Relaxed structures: TaCo2Al

In TaCo2Al, every Co atom was replaced by Ni, Ru or Rh. Each began in the structure of TaCo2Al, and the atoms and the lattice relaxed within its symmetry.

TaCo2Al (Fm-3m), spin-polarized, relaxed in BLYP (VASP):
{"group": "Fm-3m", "cell": {"a": 6.024}, "sites": [["Al", "4b", 0, 0, 0.5], ["Co", "8c", 0.25, 0.25, 0.25], ["Ta", "4a", 0, 0, 0]]}

TaCo2Al (Fm-3m), spin-polarized, relaxed in BEEF-vdW (VASP):
{"group": "Fm-3m", "cell": {"a": 5.964}, "sites": [["Al", "4b", 0, 0, 0.5], ["Co", "8c", 0.25, 0.25, 0.25], ["Ta", "4a", 0, 0, 0]]}

TaCo2Al (Fm-3m), spin-polarized, relaxed in SCAN (VASP):
{"group": "Fm-3m", "cell": {"a": 5.897}, "sites": [["Al", "4b", 0, 0, 0.5], ["Co", "8c", 0.25, 0.25, 0.25], ["Ta", "4a", 0, 0, 0]]}

TaNi2Al (Fm-3m), relaxed in BLYP (VASP):
{"group": "Fm-3m", "cell": {"a": 6.059}, "sites": [["Al", "4b", 0, 0, 0.5], ["Ni", "8c", 0.25, 0.25, 0.25], ["Ta", "4a", 0, 0, 0]]}

TaNi2Al (Fm-3m), relaxed in BEEF-vdW (VASP):
{"group": "Fm-3m", "cell": {"a": 5.997}, "sites": [["Al", "4b", 0, 0, 0.5], ["Ni", "8c", 0.25, 0.25, 0.25], ["Ta", "4a", 0, 0, 0]]}

TaNi2Al (Fm-3m), relaxed in SCAN (VASP):
{"group": "Fm-3m", "cell": {"a": 5.905}, "sites": [["Al", "4b", 0, 0, 0.5], ["Ni", "8c", 0.25, 0.25, 0.25], ["Ta", "4a", 0, 0, 0]]}

TaNi2Al (Fm-3m), relaxed in WC (SIESTA):
{"group": "Fm-3m", "cell": {"a": 5.931}, "sites": [["Al", "4b", 0, 0, 0.5], ["Ni", "8c", 0.25, 0.25, 0.25], ["Ta", "4a", 0, 0, 0]]}

TaRu2Al (Fm-3m), relaxed in BLYP (VASP):
{"group": "Fm-3m", "cell": {"a": 6.263}, "sites": [["Al", "4b", 0, 0, 0.5], ["Ru", "8c", 0.25, 0.25, 0.25], ["Ta", "4a", 0, 0, 0]]}

TaRu2Al (Fm-3m), relaxed in HSE06 (our DFT code):
{"group": "Fm-3m", "cell": {"a": 6.126}, "sites": [["Al", "4b", 0, 0, 0.5], ["Ru", "8c", 0.25, 0.25, 0.25], ["Ta", "4a", 0, 0, 0]]}

TaRu2Al (Fm-3m), relaxed in WC (SIESTA):
{"group": "Fm-3m", "cell": {"a": 6.145}, "sites": [["Al", "4b", 0, 0, 0.5], ["Ru", "8c", 0.25, 0.25, 0.25], ["Ta", "4a", 0, 0, 0]]}

TaRh2Al (Fm-3m), unstable to distortion according to a learned potential, relaxed in PBEsol (our DFT code):
{"group": "Fm-3m", "cell": {"a": 6.173}, "sites": [["Al", "4b", 0, 0, 0.5], ["Rh", "8c", 0.25, 0.25, 0.25], ["Ta", "4a", 0, 0, 0]]}

TaRh2Al (Fm-3m), unstable to distortion according to a learned potential, relaxed in BLYP (VASP):
{"group": "Fm-3m", "cell": {"a": 6.325}, "sites": [["Al", "4b", 0, 0, 0.5], ["Rh", "8c", 0.25, 0.25, 0.25], ["Ta", "4a", 0, 0, 0]]}

TaRh2Al (Fm-3m), unstable to distortion according to a learned potential, relaxed in BEEF-vdW (VASP):
{"group": "Fm-3m", "cell": {"a": 6.253}, "sites": [["Al", "4b", 0, 0, 0.5], ["Rh", "8c", 0.25, 0.25, 0.25], ["Ta", "4a", 0, 0, 0]]}

TaRh2Al (Fm-3m), unstable to distortion according to a learned potential, relaxed in SCAN (VASP):
{"group": "Fm-3m", "cell": {"a": 6.166}, "sites": [["Al", "4b", 0, 0, 0.5], ["Rh", "8c", 0.25, 0.25, 0.25], ["Ta", "4a", 0, 0, 0]]}

TaRh2Al (Fm-3m), unstable to distortion according to a learned potential, relaxed in HSE06 (our DFT code):
{"group": "Fm-3m", "cell": {"a": 6.184}, "sites": [["Al", "4b", 0, 0, 0.5], ["Rh", "8c", 0.25, 0.25, 0.25], ["Ta", "4a", 0, 0, 0]]}

TaRh2Al (Fm-3m), unstable to distortion according to a learned potential, relaxed in WC (SIESTA):
{"group": "Fm-3m", "cell": {"a": 6.196}, "sites": [["Al", "4b", 0, 0, 0.5], ["Rh", "8c", 0.25, 0.25, 0.25], ["Ta", "4a", 0, 0, 0]]}

TaRu2Al (Fm-3m), held on the lattice of TaCo2Al, relaxed in r2SCAN (our DFT code):
{"group": "Fm-3m", "cell": {"a": 5.921}, "sites": [["Al", "4b", 0, 0, 0.5], ["Ru", "8c", 0.25, 0.25, 0.25], ["Ta", "4a", 0, 0, 0]]}

TaRu2Al (Fm-3m), held on the lattice of TaCo2Al, relaxed in PBEsol (our DFT code):
{"group": "Fm-3m", "cell": {"a": 5.889}, "sites": [["Al", "4b", 0, 0, 0.5], ["Ru", "8c", 0.25, 0.25, 0.25], ["Ta", "4a", 0, 0, 0]]}

TaRu2Al (Fm-3m), held on the lattice of TaCo2Al, relaxed in BLYP (VASP):
{"group": "Fm-3m", "cell": {"a": 6.024}, "sites": [["Al", "4b", 0, 0, 0.5], ["Ru", "8c", 0.25, 0.25, 0.25], ["Ta", "4a", 0, 0, 0]]}

TaRu2Al (Fm-3m), held on the lattice of TaCo2Al, relaxed in BEEF-vdW (VASP):
{"group": "Fm-3m", "cell": {"a": 5.964}, "sites": [["Al", "4b", 0, 0, 0.5], ["Ru", "8c", 0.25, 0.25, 0.25], ["Ta", "4a", 0, 0, 0]]}

TaRu2Al (Fm-3m), held on the lattice of TaCo2Al, relaxed in SCAN (VASP):
{"group": "Fm-3m", "cell": {"a": 5.897}, "sites": [["Al", "4b", 0, 0, 0.5], ["Ru", "8c", 0.25, 0.25, 0.25], ["Ta", "4a", 0, 0, 0]]}

TaRu2Al (Fm-3m), held on the lattice of TaCo2Al, relaxed in HSE06 (our DFT code):
{"group": "Fm-3m", "cell": {"a": 5.939}, "sites": [["Al", "4b", 0, 0, 0.5], ["Ru", "8c", 0.25, 0.25, 0.25], ["Ta", "4a", 0, 0, 0]]}

TaRu2Al (Fm-3m), held on the lattice of TaCo2Al, relaxed in WC (SIESTA):
{"group": "Fm-3m", "cell": {"a": 5.904}, "sites": [["Al", "4b", 0, 0, 0.5], ["Ru", "8c", 0.25, 0.25, 0.25], ["Ta", "4a", 0, 0, 0]]}
